Relaxed structures: AuAg9In2

Biaxial strain was applied to AuAg9In2 in the (100) plane. Positive strain is tensile. The atoms and the rest of the lattice relaxed, so that the only stress is the imposed one.

AuAg9In2 (P4/mmm), relaxed in PBEsol (VASP):
{"group": "P4/mmm", "cell": {"a": 4.141, "c": 12.16}, "sites": [["Ag", "1d", 0.5, 0.5, 0.5], ["Ag", "2f", 0, 0.5, 0], ["Ag", "2h", 0.5, 0.5, 0.1685], ["Ag", "4i", 0, 0.5, 0.3381], ["Au", "1b", 0, 0, 0.5], ["In", "2g", 0, 0, 0.1707]]}

AuAg9In2 (P4/mmm), -2.4% biaxial strain in the (100) plane, relaxed in PBEsol (VASP):
{"group": "Pmmm", "cell": {"a": 4.042, "b": 4.274, "c": 11.867}, "sites": [["Ag", "1b", 0.5, 0, 0], ["Ag", "1e", 0, 0.5, 0], ["Ag", "1h", 0.5, 0.5, 0.5], ["Ag", "2r", 0, 0.5, 0.3374], ["Ag", "2s", 0.5, 0, 0.3377], ["Ag", "2t", 0.5, 0.5, 0.1685], ["Au", "1c", 0, 0, 0.5], ["In", "2q", 0, 0, 0.1705]]}

AuAg9In2 (P4/mmm), -1.2% biaxial strain in the (100) plane, relaxed in PBEsol (VASP):
{"group": "Pmmm", "cell": {"a": 4.091, "b": 4.202, "c": 12.013}, "sites": [["Ag", "1b", 0.5, 0, 0], ["Ag", "1e", 0, 0.5, 0], ["Ag", "1h", 0.5, 0.5, 0.5], ["Ag", "2r", 0, 0.5, 0.3377], ["Ag", "2s", 0.5, 0, 0.3379], ["Ag", "2t", 0.5, 0.5, 0.1685], ["Au", "1c", 0, 0, 0.5], ["In", "2q", 0, 0, 0.1707]]}

AuAg9In2 (P4/mmm), +1.2% biaxial strain in the (100) plane, relaxed in PBEsol (VASP):
{"group": "Pmmm", "cell": {"a": 4.079, "b": 4.191, "c": 12.305}, "sites": [["Ag", "1b", 0.5, 0, 0], ["Ag", "1e", 0, 0.5, 0], ["Ag", "1h", 0.5, 0.5, 0.5], ["Ag", "2r", 0, 0.5, 0.338], ["Ag", "2s", 0.5, 0, 0.3382], ["Ag", "2t", 0.5, 0.5, 0.1683], ["Au", "1c", 0, 0, 0.5], ["In", "2q", 0, 0, 0.1707]]}

AuAg9In2 (P4/mmm), +2.4% biaxial strain in the (100) plane, relaxed in PBEsol (VASP):
{"group": "Pmmm", "cell": {"a": 3.997, "b": 4.241, "c": 12.451}, "sites": [["Ag", "1b", 0.5, 0, 0], ["Ag", "1e", 0, 0.5, 0], ["Ag", "1h", 0.5, 0.5, 0.5], ["Ag", "2r", 0, 0.5, 0.3379], ["Ag", "2s", 0.5, 0, 0.3385], ["Ag", "2t", 0.5, 0.5, 0.1682], ["Au", "1c", 0, 0, 0.5], ["In", "2q", 0, 0, 0.1712]]}

AuAg9In2 (P4/mmm), +2.4% biaxial strain in the (100) plane, other dimensions held, relaxed in PBEsol (VASP):
{"group": "Pmmm", "cell": {"a": 4.141, "b": 4.241, "c": 12.451}, "sites": [["Ag", "1b", 0.5, 0, 0], ["Ag", "1e", 0, 0.5, 0], ["Ag", "1h", 0.5, 0.5, 0.5], ["Ag", "2r", 0, 0.5, 0.3389], ["Ag", "2s", 0.5, 0, 0.3391], ["Ag", "2t", 0.5, 0.5, 0.1687], ["Au", "1c", 0, 0, 0.5], ["In", "2q", 0, 0, 0.1712]]}
